Orthorhombic Cd2TiSe2S2 from first principles

Cd2TiSe2S2 was derived from Cd2SnSe4 (I-42m) by replacing 50% of the Se by S in an ordered pattern, then replacing Sn by Ti.

Method
r2SCAN: meta-GGA DFT (our DFT code), gave the structure
HSE06: hybrid DFT (our DFT code), at the r2SCAN geometry
PBEsol: plane-wave DFT (our DFT code), relaxed for itself
HISS+SOC: hybrid DFT (our DFT code), at the r2SCAN geometry

Computing times, on virtual CPUs of a shared AMD EPYC server
Method | k-points | One run
r2SCAN (our DFT code) | 6×6×6 | 78 s on 1 CPU
PBEsol (our DFT code) | 6×6×6 | 56 s on 1 CPU
LAK (VASP) | 6×6×6 | not given
TASK (GPAW) | 6×6×6 | not given
HSE06 (our DFT code) | 4×4×4 | 68 s on 2 CPUs
HISS+SOC (our DFT code) | 4×4×4 | 3.7 min on 6 CPUs
PBEsol+DMFT (w2dynamics) | 6×6×6 | not given
One run is the wall time to compute the 7-atom cell from scratch, at fixed geometry with those k-points, plus any analysis of its bands, orbitals and charges, which differs between methods. DMFT's k-points and times are for primitive cells, which can have fewer atoms, and one run covers its bands and all the iterations of its loop.

The formation energy's elemental references include the S8 molecule. HISS is a doubly range-separated hybrid on PBE, with exact exchange only at middle range.

Properties
Property | Method and value
Band gap (eV) | r2SCAN gives 1.47, HSE06 gives 2.12, PBEsol gives 1.13, HISS+SOC gives 2.52
Formation energy (eV/atom) | r2SCAN gives −0.952, PBEsol gives −0.737
Volume per atom (Å³) | r2SCAN gives 27.49, PBEsol gives 26.28
Mean static permittivity | r2SCAN gives 11.7, PBEsol gives 13.2
Bulk modulus (GPa) | PBEsol gives 26
Harmonic-mean electron mass (m_e) | r2SCAN gives 0.670, PBEsol gives 0.599
Harmonic-mean hole mass (m_e) | r2SCAN gives 0.89

In r2SCAN the gap is indirect; the valence edge is mainly Se p and S p; the conduction edge is mainly Ti d. Dynamical mean-field theory (PBEsol+DMFT in w2dynamics; U = 3.7 eV and J = 0.57 eV on Ti d; a static U of 3 eV on S p and 3 eV on Se p) describes the paramagnet at 600 K. Such results depend on U and J, and a gap is typically 0.6 eV off. The paramagnet is an insulator, whose states are 5% Ti d just below the gap and 77% just above. It has a gap of about 1.4 eV and no large unscreened d moment.

Stability
At 0 K, r2SCAN finds no imaginary vibration at the zone centre.

Structure
data_Cd2TiSe2S2
_symmetry_space_group_name_H-M 'Fmm2'
_symmetry_Int_Tables_number 42
_cell_length_a 8.304
_cell_length_b 8.538
_cell_length_c 10.854
_cell_angle_alpha 90
_cell_angle_beta 90
_cell_angle_gamma 90
loop_
_atom_site_label
_atom_site_fract_x
_atom_site_fract_y
_atom_site_fract_z
S1 0 0.2719 0.389
Se1 0.2483 0 0.1094
Cd1 0.25 0.25 0.2537
Ti1 0 0 0.9959

Ti has 2 S at 2.27 and 2 Se at 2.40 Å; Cd has 2 S at 2.55 and 2 Se at 2.65 Å.